Relaxed structures: Ba2Ag3ZnAl4

One point defect at a time was put into Ba2Ag3ZnAl4: Al vacancy (site 2 of 3); Zn-on-Al antisite (site 2 of 3); Zn vacancy. The perfect cell has 40 atoms. Its lattice was held, and the atoms relaxed.

Ba2Ag3ZnAl4 (P-4m2), relaxed in r2SCAN+SOC:
{"group": "P-4m2", "cell": {"a": 4.578, "c": 11.193}, "sites": [["Ag", "1a", 0, 0, 0], ["Ag", "2g", 0, 0.5, 0.3732], ["Al", "1c", 0.5, 0.5, 0.5], ["Al", "1d", 0, 0, 0.5], ["Al", "2g", 0, 0.5, 0.12], ["Ba", "2g", 0, 0.5, 0.7535], ["Zn", "1b", 0.5, 0.5, 0]]}

A neutral Al vacancy (site 2 of 3) in Ba2Ag3ZnAl4 (P-4m2), 40-atom cell, relaxed in r2SCAN:
{"group": "I-4m2", "cell": {"a": 9.159, "c": 22.392}, "sites": [["Ag", "2c", 0, 0.5, 0.25], ["Ag", "2d", 0, 0.5, 0.75], ["Ag", "4e", 0, 0, 0.2489], ["Ag", "8i", 0, 0.247, 0.933], ["Ag", "8i", 0, 0.2654, 0.4386], ["Al", "2a", 0, 0, 0], ["Al", "4f", 0, 0.5, 0.5068], ["Al", "8g", 0.2383, 0.2383, 0], ["Al", "8i", 0, 0.2485, 0.3077], ["Al", "8i", 0, 0.2558, 0.8108], ["Ba", "8i", 0, 0.239, 0.6221], ["Ba", "8i", 0, 0.2506, 0.1282], ["Zn", "8h", 0.2466, 0.2534, 0.75]]}

A neutral Al vacancy (site 2 of 3) in Ba2Ag3ZnAl4 (P-4m2), 40-atom cell, relaxed in PBEsol:
{"group": "I-4m2", "cell": {"a": 9.088, "c": 21.898}, "sites": [["Ag", "2c", 0, 0.5, 0.25], ["Ag", "2d", 0, 0.5, 0.75], ["Ag", "4e", 0, 0, 0.2489], ["Ag", "8i", 0, 0.2472, 0.9336], ["Ag", "8i", 0, 0.2615, 0.4384], ["Al", "2a", 0, 0, 0], ["Al", "4f", 0, 0.5, 0.5062], ["Al", "8g", 0.2413, 0.2413, 0], ["Al", "8i", 0, 0.2488, 0.31], ["Al", "8i", 0, 0.2552, 0.8122], ["Ba", "8i", 0, 0.2389, 0.622], ["Ba", "8i", 0, 0.2507, 0.1276], ["Zn", "8h", 0.247, 0.253, 0.75]]}

A neutral Al vacancy (site 2 of 3) in Ba2Ag3ZnAl4 (P-4m2), 40-atom cell, relaxed in r2SCAN+SOC:
{"group": "I-4m2", "cell": {"a": 9.156, "c": 22.386}, "sites": [["Ag", "2c", 0, 0.5, 0.25], ["Ag", "2d", 0, 0.5, 0.75], ["Ag", "4e", 0, 0, 0.2488], ["Ag", "8i", 0, 0.247, 0.9331], ["Ag", "8i", 0, 0.2653, 0.4386], ["Al", "2a", 0, 0, 0], ["Al", "4f", 0, 0.5, 0.5068], ["Al", "8g", 0.2385, 0.2385, 0], ["Al", "8i", 0, 0.2486, 0.3077], ["Al", "8i", 0, 0.2557, 0.8109], ["Ba", "8i", 0, 0.2389, 0.6221], ["Ba", "8i", 0, 0.2506, 0.1282], ["Zn", "8h", 0.2465, 0.2535, 0.75]]}

A neutral Zn-on-Al antisite (site 2 of 3) in Ba2Ag3ZnAl4 (P-4m2), 40-atom cell, relaxed in r2SCAN:
{"group": "I-4m2", "cell": {"a": 9.159, "c": 22.392}, "sites": [["Ag", "2c", 0, 0.5, 0.25], ["Ag", "2d", 0, 0.5, 0.75], ["Ag", "4e", 0, 0, 0.2493], ["Ag", "8i", 0, 0.2487, 0.9352], ["Ag", "8i", 0, 0.2548, 0.4377], ["Al", "2a", 0, 0, 0], ["Al", "4f", 0, 0.5, 0.5025], ["Al", "8g", 0.2454, 0.2454, 0], ["Al", "8i", 0, 0.2492, 0.3089], ["Al", "8i", 0, 0.2517, 0.8099], ["Ba", "8i", 0, 0.2473, 0.6259], ["Ba", "8i", 0, 0.2508, 0.1274], ["Zn", "2b", 0, 0, 0.5], ["Zn", "8h", 0.2492, 0.2508, 0.75]]}

A neutral Zn-on-Al antisite (site 2 of 3) in Ba2Ag3ZnAl4 (P-4m2), 40-atom cell, relaxed in PBEsol:
{"group": "I-4m2", "cell": {"a": 9.088, "c": 21.898}, "sites": [["Ag", "2c", 0, 0.5, 0.25], ["Ag", "2d", 0, 0.5, 0.75], ["Ag", "4e", 0, 0, 0.2495], ["Ag", "8i", 0, 0.2491, 0.9353], ["Ag", "8i", 0, 0.2541, 0.4368], ["Al", "2a", 0, 0, 0], ["Al", "4f", 0, 0.5, 0.502], ["Al", "8g", 0.2473, 0.2473, 0], ["Al", "8i", 0, 0.2496, 0.3111], ["Al", "8i", 0, 0.2515, 0.8117], ["Ba", "8i", 0, 0.2472, 0.6257], ["Ba", "8i", 0, 0.2503, 0.1271], ["Zn", "2b", 0, 0, 0.5], ["Zn", "8h", 0.2493, 0.2507, 0.75]]}

A neutral Zn-on-Al antisite (site 2 of 3) in Ba2Ag3ZnAl4 (P-4m2), 40-atom cell, relaxed in r2SCAN+SOC:
{"group": "I-4m2", "cell": {"a": 9.156, "c": 22.386}, "sites": [["Ag", "2c", 0, 0.5, 0.25], ["Ag", "2d", 0, 0.5, 0.75], ["Ag", "4e", 0, 0, 0.2493], ["Ag", "8i", 0, 0.2487, 0.9352], ["Ag", "8i", 0, 0.2548, 0.4377], ["Al", "2a", 0, 0, 0], ["Al", "4f", 0, 0.5, 0.5025], ["Al", "8g", 0.2455, 0.2455, 0], ["Al", "8i", 0, 0.2492, 0.3089], ["Al", "8i", 0, 0.2517, 0.8099], ["Ba", "8i", 0, 0.2473, 0.6259], ["Ba", "8i", 0, 0.2508, 0.1274], ["Zn", "2b", 0, 0, 0.5], ["Zn", "8h", 0.2492, 0.2508, 0.75]]}

A neutral Zn vacancy in Ba2Ag3ZnAl4 (P-4m2), 40-atom cell, relaxed in r2SCAN:
{"group": "I-4m2", "cell": {"a": 9.159, "c": 22.392}, "sites": [["Ag", "8g", 0.2452, 0.2452, 0.5], ["Ag", "8i", 0, 0.2493, 0.8136], ["Ag", "8i", 0, 0.2507, 0.3137], ["Al", "2c", 0, 0.5, 0.25], ["Al", "2d", 0, 0.5, 0.75], ["Al", "4e", 0, 0, 0.2502], ["Al", "8h", 0.248, 0.252, 0.25], ["Al", "8i", 0, 0.2502, 0.4385], ["Al", "8i", 0, 0.2583, 0.9449], ["Ba", "8i", 0, 0.245, 0.1219], ["Ba", "8i", 0, 0.2509, 0.624], ["Zn", "2b", 0, 0, 0.5], ["Zn", "4f", 0, 0.5, 0.0027]]}

A neutral Zn vacancy in Ba2Ag3ZnAl4 (P-4m2), 40-atom cell, relaxed in PBEsol:
{"group": "I-4m2", "cell": {"a": 9.088, "c": 21.898}, "sites": [["Ag", "8g", 0.2447, 0.2447, 0.5], ["Ag", "8i", 0, 0.2494, 0.8152], ["Ag", "8i", 0, 0.2503, 0.3135], ["Al", "2c", 0, 0.5, 0.25], ["Al", "2d", 0, 0.5, 0.75], ["Al", "4e", 0, 0, 0.2498], ["Al", "8h", 0.2496, 0.2504, 0.25], ["Al", "8i", 0, 0.25, 0.4365], ["Al", "8i", 0, 0.255, 0.9431], ["Ba", "8i", 0, 0.2463, 0.1222], ["Ba", "8i", 0, 0.251, 0.6239], ["Zn", "2b", 0, 0, 0.5], ["Zn", "4f", 0, 0.5, 0.0026]]}

A neutral Zn vacancy in Ba2Ag3ZnAl4 (P-4m2), 40-atom cell, relaxed in r2SCAN+SOC:
{"group": "I-4m2", "cell": {"a": 9.156, "c": 22.386}, "sites": [["Ag", "8g", 0.2441, 0.2441, 0.5], ["Ag", "8i", 0, 0.2492, 0.8132], ["Ag", "8i", 0, 0.2507, 0.3139], ["Al", "2c", 0, 0.5, 0.25], ["Al", "2d", 0, 0.5, 0.75], ["Al", "4e", 0, 0, 0.2505], ["Al", "8h", 0.2477, 0.2523, 0.25], ["Al", "8i", 0, 0.2502, 0.4378], ["Al", "8i", 0, 0.2567, 0.9459], ["Ba", "8i", 0, 0.2444, 0.1221], ["Ba", "8i", 0, 0.2524, 0.624], ["Zn", "2b", 0, 0, 0.5], ["Zn", "4f", 0, 0.5, 0.0031]]}
